Relaxed structures: SrBi2O4

In SrBi2O4, every Sr atom was replaced by Ca or Pb. Each began in the structure of SrBi2O4, and the atoms and the lattice relaxed within its symmetry.

SrBi2O4 (R-3m), relaxed in r2SCAN+rVV10 (our DFT code):
{"group": "R-3m", "cell": {"a": 3.966, "c": 29.43}, "sites": [["Bi", "6c", 0, 0, 0.2275], ["O", "6c", 0, 0, 0.1041], ["O", "6c", 0, 0, 0.2957], ["Sr", "3a", 0, 0, 0]]}

SrBi2O4 (R-3m), relaxed in LDA (VASP):
{"group": "R-3m", "cell": {"a": 3.946, "c": 28.952}, "sites": [["Bi", "6c", 0, 0, 0.2259], ["O", "6c", 0, 0, 0.108], ["O", "6c", 0, 0, 0.296], ["Sr", "3a", 0, 0, 0]]}

SrBi2O4 (R-3m), relaxed in vdW-DF3-opt2 (Quantum ESPRESSO):
{"group": "R-3m", "cell": {"a": 3.995, "c": 29.45}, "sites": [["Bi", "6c", 0, 0, 0.2266], ["O", "6c", 0, 0, 0.1078], ["O", "6c", 0, 0, 0.2958], ["Sr", "3a", 0, 0, 0]]}

CaBi2O4 (R-3m), relaxed in rVV10 (our DFT code):
{"group": "R-3m", "cell": {"a": 3.975, "c": 28.927}, "sites": [["Bi", "6c", 0, 0, 0.2284], ["Ca", "3a", 0, 0, 0], ["O", "6c", 0, 0, 0.1054], ["O", "6c", 0, 0, 0.2995]]}

CaBi2O4 (R-3m), relaxed in vdW-DF3-opt2 (Quantum ESPRESSO):
{"group": "R-3m", "cell": {"a": 3.943, "c": 28.835}, "sites": [["Bi", "6c", 0, 0, 0.2293], ["Ca", "3a", 0, 0, 0], ["O", "6c", 0, 0, 0.1032], ["O", "6c", 0, 0, 0.2998]]}

PbBi2O4 (R-3m), unstable to distortion according to a learned potential, relaxed in rVV10 (our DFT code):
{"group": "R-3m", "cell": {"a": 4.016, "c": 30.163}, "sites": [["Bi", "6c", 0, 0, 0.2236], ["O", "6c", 0, 0, 0.1162], ["O", "6c", 0, 0, 0.2928], ["Pb", "3a", 0, 0, 0]]}

PbBi2O4 (R-3m), unstable to distortion according to a learned potential, relaxed in LDA (VASP):
{"group": "R-3m", "cell": {"a": 3.935, "c": 29.328}, "sites": [["Bi", "6c", 0, 0, 0.2236], ["O", "6c", 0, 0, 0.1151], ["O", "6c", 0, 0, 0.2939], ["Pb", "3a", 0, 0, 0]]}

PbBi2O4 (R-3m), unstable to distortion according to a learned potential, relaxed in vdW-DF3-opt2 (Quantum ESPRESSO):
{"group": "R-3m", "cell": {"a": 3.983, "c": 29.976}, "sites": [["Bi", "6c", 0, 0, 0.2242], ["O", "6c", 0, 0, 0.1146], ["O", "6c", 0, 0, 0.2931], ["Pb", "3a", 0, 0, 0]]}

CaBi2O4 (R-3m), held on the lattice of SrBi2O4, relaxed in r2SCAN+rVV10 (our DFT code):
{"group": "R-3m", "cell": {"a": 3.966, "c": 29.429}, "sites": [["Bi", "6c", 0, 0, 0.2329], ["Ca", "3a", 0, 0, 0], ["O", "6c", 0, 0, 0.097], ["O", "6c", 0, 0, 0.3009]]}

CaBi2O4 (R-3m), held on the lattice of SrBi2O4, relaxed in rVV10 (our DFT code):
{"group": "R-3m", "cell": {"a": 4.027, "c": 29.554}, "sites": [["Bi", "6c", 0, 0, 0.2309], ["Ca", "3a", 0, 0, 0], ["O", "6c", 0, 0, 0.1026], ["O", "6c", 0, 0, 0.3004]]}

CaBi2O4 (R-3m), held on the lattice of SrBi2O4, relaxed in vdW-DF3-opt2 (Quantum ESPRESSO):
{"group": "R-3m", "cell": {"a": 3.994, "c": 29.449}, "sites": [["Bi", "6c", 0, 0, 0.2319], ["Ca", "3a", 0, 0, 0], ["O", "6c", 0, 0, 0.1004], ["O", "6c", 0, 0, 0.3009]]}
